Relaxed structures: TiSn2S6

The amount of V in a sheet of TiSn2S6 was varied, by putting it in place of one Sn atom in cells of 36 and 18 atoms. In each cell the atoms and the in-plane lattice relaxed.

A sheet of TiSn2S6, relaxed in r2SCAN (VASP):
9
Lattice="6.264 0 0 -3.132 5.4248 0 0 0 15.8911" pbc="T T F"
S 2.019 0 6.514
S -1.009 1.748 6.514
S 2.123 3.677 6.514
Ti 0 0 7.946
Sn 3.132 1.808 7.946
Sn 0 3.617 7.946
S 4.245 0 9.377
S 1.009 1.748 9.377
S -2.123 3.677 9.377

A sheet of TiSn2S6, relaxed in PBEsol (VASP):
9
Lattice="6.2105 0 0 -3.1053 5.3785 0 0 0 15.8911" pbc="T T F"
S 1.988 0 6.504
S -0.994 1.722 6.504
S 2.111 3.657 6.504
Ti 0 0 7.946
Sn 3.105 1.793 7.946
Sn 0 3.586 7.946
S 4.223 0 9.387
S 0.994 1.722 9.387
S -2.111 3.657 9.387

V substituting for Sn in a sheet of TiSn2S6, 12.5% V, spin-polarized, relaxed in r2SCAN (VASP):
36
Lattice="12.4359 0 0 -6.2179 10.7698 0 0 0 15.8911" pbc="T T F"
S 1.996 0.022 6.507
S 5.229 1.748 6.505
S 8.348 3.645 6.507
S 5.069 5.382 6.517
S -4.086 7.084 6.517
S 2.092 7.102 6.507
S -1.019 9.039 6.505
S 5.235 9.074 6.517
S 2.008 10.752 6.505
S -0.95 1.865 6.554
S 1.969 3.63 6.554
S -1.019 5.275 6.554
Ti 6.218 0 7.946
Ti 0 0.157 7.946
Sn 3.134 1.781 7.946
Sn 9.302 1.781 7.946
V 0 3.59 7.946
Sn 6.218 3.636 7.946
Ti -2.973 5.307 7.946
Ti 2.973 5.307 7.946
Sn 0 7.209 7.946
Sn 6.218 7.18 7.946
Sn -3.149 8.952 7.946
Sn 3.149 8.952 7.946
S 0.95 1.865 9.337
S -1.969 3.63 9.337
S 1.019 5.275 9.337
S 10.44 0.022 9.384
S 7.207 1.748 9.386
S 4.088 3.645 9.384
S 7.367 5.382 9.374
S -2.092 7.102 9.384
S 4.086 7.084 9.374
S 1.019 9.039 9.386
S -5.235 9.074 9.374
S -2.008 10.752 9.386

V substituting for Sn in a sheet of TiSn2S6, 12.5% V, spin-polarized, relaxed in PBEsol (VASP):
36
Lattice="12.3112 0 0 -6.1556 10.6618 0 0 0 15.8911" pbc="T T F"
S 1.949 0.027 6.498
S 5.203 1.725 6.489
S 8.282 3.63 6.498
S 4.984 5.331 6.508
S -4.031 6.981 6.508
S 2.08 7.005 6.498
S -1.017 8.975 6.489
S 5.203 9.011 6.508
S 1.97 10.624 6.489
S -0.932 1.88 6.552
S 1.916 3.583 6.552
S -0.984 5.199 6.552
Ti 6.156 0 7.946
Ti 0 0.19 7.946
Sn 3.131 1.746 7.946
Sn 9.18 1.746 7.946
V 0 3.554 7.946
Sn 6.156 3.615 7.946
Ti -2.914 5.236 7.946
Ti 2.914 5.236 7.946
Sn 6.156 7.108 7.946
Sn 0 7.17 7.946
Sn -3.131 8.854 7.946
Sn 3.131 8.854 7.946
S 0.932 1.88 9.339
S -1.916 3.583 9.339
S 0.984 5.199 9.339
S 10.363 0.027 9.393
S 7.108 1.725 9.402
S 4.029 3.63 9.393
S 7.327 5.331 9.383
S -2.08 7.005 9.393
S 4.031 6.981 9.383
S -5.203 9.011 9.383
S 1.017 8.975 9.402
S -1.97 10.624 9.402

V substituting for Sn in a sheet of TiSn2S6, 25% V, spin-polarized, relaxed in r2SCAN (VASP):
18
Lattice="0 10.6948 0 -6.1677 0 0 0 0 15.8911" pbc="T T F"
S -4.192 0.001 6.497
S -0.949 1.851 6.543
S -4.198 3.623 6.546
S -1.07 5.193 6.527
S -4.089 7.007 6.528
S -1.004 8.988 6.507
Ti 0 0.199 7.946
Sn -3.084 1.758 7.946
V 0 3.691 7.946
Ti -3.084 5.191 7.946
Sn 0 7.168 7.946
Sn -3.084 8.88 7.946
S -5.218 1.851 9.348
S -1.97 3.623 9.345
S -1.976 0.001 9.394
S -5.098 5.193 9.364
S -2.078 7.007 9.363
S -5.163 8.988 9.385

V substituting for Sn in a sheet of TiSn2S6, 25% V, spin-polarized, relaxed in PBEsol (VASP):
18
Lattice="0 10.5955 0 -6.0909 0 0 0 0 15.8911" pbc="T T F"
S -0.93 1.871 6.531
S -4.194 3.575 6.534
S -1.053 5.147 6.543
S -4.019 6.899 6.525
S -0.989 8.949 6.498
S -4.177 10.58 6.481
Ti 0 0.246 7.946
Sn -3.045 1.709 7.946
V 0 3.655 7.946
Ti -3.045 5.088 7.946
Sn 0 7.137 7.946
Sn -3.045 8.78 7.946
S -5.038 5.147 9.348
S -5.161 1.871 9.36
S -1.897 3.575 9.357
S -2.072 6.899 9.367
S -5.102 8.949 9.393
S -1.914 10.58 9.41
